Tetragonal MgNiPCl from first principles

This crystal was derived from MgCuNCl (I-4m2; itself made from Mg2NF by substitution) by replacing N by P, then replacing Cu by Ni.

Method
We optimised the atoms and lattice with plane-wave PBE in VASP, keeping the symmetry. For comparison we relaxed it with the machine-learned potential MACE-MPA-0.

Computing times, on virtual CPUs of a shared server
Method | k-points | One run
PBE (VASP) | 8×8×8 | 1.7 min on 2 CPUs
r2SCAN+rVV10 (VASP) | 8×8×8 | 6.2 min on 4 CPUs
MACE-MPA-0 | n/a | under 1 s on 1 CPU
One run is the wall time to compute the 8-atom cell from scratch, at fixed geometry with those k-points, plus any analysis of its bands, orbitals and charges, which differs between methods.

A machine-learned potential finds that this structure, once disturbed, distorts and gains at least 172 meV per atom. The density of states is a broadened average over interpolated bands, and can be 20% or more from the value at the Fermi level itself. The properties listed below are for a state with no moment on Ni. The formation energy's elemental references include orthorhombic P.

Structure
{"space_group": "I-4m2 (No. 119)", "abc_angstrom": [4.849, 4.849, 12.195], "angles": [90, 90, 90], "sites": [["P", "2a", 0, 0, 0], ["P", "2c", 0, 0.5, 0.25], ["Mg", "4e", 0, 0, 0.2058], ["Cl", "2b", 0, 0, 0.5], ["Cl", "2d", 0.5, 0, 0.25], ["Ni", "4f", 0, 0.5, 0.0608]]}

Properties
Property | Method and value
Formation energy (eV/atom) | PBE gives −0.455, MACE-MPA-0 gives −0.528
Volume per atom (Å³) | PBE gives 17.92, MACE-MPA-0 gives 18.33
Density of states at E_F (states/eV per atom) | PBE gives 0.75

It has no band gap in PBE, and the states at the Fermi level are mainly Ni d.

Stability
At 0 K, MACE-MPA-0 finds it unstable, with imaginary vibration at the zone centre (down to 92i cm⁻¹).